Relaxed structures: Fe3Zn

In Fe3Zn, the spins of the Fe atoms were started parallel, alternating in sign from one plane of Fe to the next, or absent. Indices refer to the conventional cell of the ordered crystal (R-3m). On the cubic axes of the simpler crystal in which Fe and Zn aren't told apart, (11-20) is of the type {110}. The atoms, the lattice and the sizes of the moments relaxed in each state.

Fe3Zn (R-3m), spins ferromagnetic, relaxed in r2SCAN (VASP):
{"group": "R-3m", "cell": {"a": 2.572, "c": 26.056}, "sites": [["Fe", "3a", 0, 0, 0], ["Fe", "6c", 0, 0, 0.251], ["Zn", "3b", 0, 0, 0.5]]}

Fe3Zn (R-3m), spins ferromagnetic, relaxed in PBEsol (Quantum ESPRESSO):
{"group": "R-3m", "cell": {"a": 2.478, "c": 24.559}, "sites": [["Fe", "3a", 0, 0, 0], ["Fe", "6c", 0, 0, 0.2544], ["Zn", "3b", 0, 0, 0.5]]}

Fe3Zn (started in R-3m), spins alternating (11-20) planes, relaxed in r2SCAN (VASP):
{"group": "C2/m", "cell": {"a": 4.646, "b": 2.48, "c": 8.519, "beta": 97.5}, "sites": [["Fe", "2a", 0, 0, 0], ["Fe", "4i", 0.2364, 0, 0.7582], ["Zn", "2d", 0, 0.5, 0.5]]}

Fe3Zn (started in R-3m), spins alternating (11-20) planes, relaxed in PBEsol (Quantum ESPRESSO):
{"group": "C2/m", "cell": {"a": 4.383, "b": 2.44, "c": 8.227, "beta": 97.89}, "sites": [["Fe", "2a", 0, 0, 0], ["Fe", "4i", 0.2484, 0.5, 0.2367], ["Zn", "2d", 0, 0.5, 0.5]]}

Fe3Zn (R-3m), no spin, relaxed in r2SCAN (VASP):
{"group": "R-3m", "cell": {"a": 2.468, "c": 24.325}, "sites": [["Fe", "3a", 0, 0, 0], ["Fe", "6c", 0, 0, 0.2553], ["Zn", "3b", 0, 0, 0.5]]}

Fe3Zn (R-3m), no spin, relaxed in PBEsol (Quantum ESPRESSO):
{"group": "R-3m", "cell": {"a": 2.459, "c": 24.225}, "sites": [["Fe", "3a", 0, 0, 0], ["Fe", "6c", 0, 0, 0.2552], ["Zn", "3b", 0, 0, 0.5]]}
